Relaxed structures: Mn3Fe3PdNi

Hydrostatic pressure was applied to Mn3Fe3PdNi. The atoms and the lattice relaxed at each pressure.

Mn3Fe3PdNi (Cmcm), at 1.5 GPa, spin-polarized, relaxed in PBEsol (VASP):
{"group": "Cmcm", "cell": {"a": 8.015, "b": 8.064, "c": 5.822}, "sites": [["Fe", "4c", 0, 0.2409, 0.25], ["Fe", "8d", 0.25, 0.25, 0], ["Mn", "4c", 0, 0.2417, 0.75], ["Mn", "8g", 0.241, 0.0001, 0.25], ["Ni", "4a", 0, 0, 0], ["Pd", "4b", 0, 0.5, 0]]}

Mn3Fe3PdNi (Cmcm), at 3 GPa, spin-polarized, relaxed in PBEsol (VASP):
{"group": "Cmcm", "cell": {"a": 7.991, "b": 8.042, "c": 5.81}, "sites": [["Fe", "4c", 0, 0.2409, 0.25], ["Fe", "8d", 0.25, 0.25, 0], ["Mn", "4c", 0, 0.2417, 0.75], ["Mn", "8g", 0.241, 0.0001, 0.25], ["Ni", "4a", 0, 0, 0], ["Pd", "4b", 0, 0.5, 0]]}

Mn3Fe3PdNi (Cmcm), at 4.5 GPa, spin-polarized, relaxed in PBEsol (VASP):
{"group": "Cmcm", "cell": {"a": 7.969, "b": 8.021, "c": 5.799}, "sites": [["Fe", "4c", 0, 0.2409, 0.25], ["Fe", "8d", 0.25, 0.25, 0], ["Mn", "4c", 0, 0.2416, 0.75], ["Mn", "8g", 0.2409, 0.0001, 0.25], ["Ni", "4a", 0, 0, 0], ["Pd", "4b", 0, 0.5, 0]]}
